Relaxed structures: UCuPO

In UCuPO, one Cu atom in 8 was replaced by Mn or Ni. All runs used one cell of 32 atoms, in which the atoms and the lattice relaxed.

UCuPO (P4/nmm), spin-polarized, relaxed in PBEsol:
{"group": "P4/nmm", "origin": 2, "cell": {"a": 3.7, "c": 8.141}, "sites": [["Cu", "2a", 0.25, 0.75, 0], ["O", "2b", 0.25, 0.75, 0.5], ["P", "2c", 0.25, 0.25, 0.8226], ["U", "2c", 0.25, 0.25, 0.3349]]}

Mn substituting for Cu in UCuPO (P4/nmm), 1 in 8, spin-polarized, relaxed in PBEsol:
{"group": "I-4m2", "cell": {"a": 7.409, "c": 16.198}, "sites": [["Cu", "2b", 0, 0, 0.5], ["Cu", "4f", 0, 0.5, 0.0016], ["Cu", "8g", 0.2483, 0.2483, 0.5], ["Mn", "2a", 0, 0, 0], ["O", "2c", 0, 0.5, 0.25], ["O", "2d", 0, 0.5, 0.75], ["O", "4e", 0, 0, 0.2496], ["O", "8h", 0.2495, 0.2505, 0.25], ["P", "8i", 0, 0.2431, 0.0852], ["P", "8i", 0, 0.25, 0.5891], ["U", "8i", 0, 0.2503, 0.3323], ["U", "8i", 0, 0.2504, 0.8329]]}

Ni substituting for Cu in UCuPO (P4/nmm), 1 in 8, spin-polarized, relaxed in PBEsol:
{"group": "I-4m2", "cell": {"a": 7.395, "c": 16.197}, "sites": [["Cu", "2b", 0, 0, 0.5], ["Cu", "4f", 0, 0.5, 0.0011], ["Cu", "8g", 0.2499, 0.2499, 0], ["Ni", "2a", 0, 0, 0], ["O", "2c", 0, 0.5, 0.25], ["O", "2d", 0, 0.5, 0.75], ["O", "4e", 0, 0, 0.2504], ["O", "8h", 0.2496, 0.2504, 0.25], ["P", "8i", 0, 0.2446, 0.0871], ["P", "8i", 0, 0.2505, 0.5885], ["U", "8i", 0, 0.2493, 0.8329], ["U", "8i", 0, 0.2509, 0.333]]}
